Relaxed structures: CdZn2O3

In CdZn2O3, every Zn atom was replaced by Mg, Co or Cu. Each began in the structure of CdZn2O3, and the atoms and the lattice relaxed within its symmetry.

CdMg2O3 (P3m1), relaxed in PBE (VASP):
{"group": "P3m1", "cell": {"a": 3.357, "c": 8.429}, "sites": [["Cd", "1a", 0, 0, 0.3247], ["Mg", "1b", "1/3", "2/3", 0.9894], ["Mg", "1c", "2/3", "1/3", 0.6776], ["O", "1a", 0, 0, 0.0601], ["O", "1b", "1/3", "2/3", 0.7538], ["O", "1c", "2/3", "1/3", 0.4444]]}

CdCu2O3 (P3m1), spin-polarized, relaxed in PBE (VASP):
{"group": "P3m1", "cell": {"a": 3.339, "c": 8.261}, "sites": [["Cd", "1a", 0, 0, 0.3248], ["Cu", "1b", "1/3", "2/3", 0.9884], ["Cu", "1c", "2/3", "1/3", 0.6845], ["O", "1a", 0, 0, 0.0544], ["O", "1b", "1/3", "2/3", 0.7498], ["O", "1c", "2/3", "1/3", 0.4482]]}
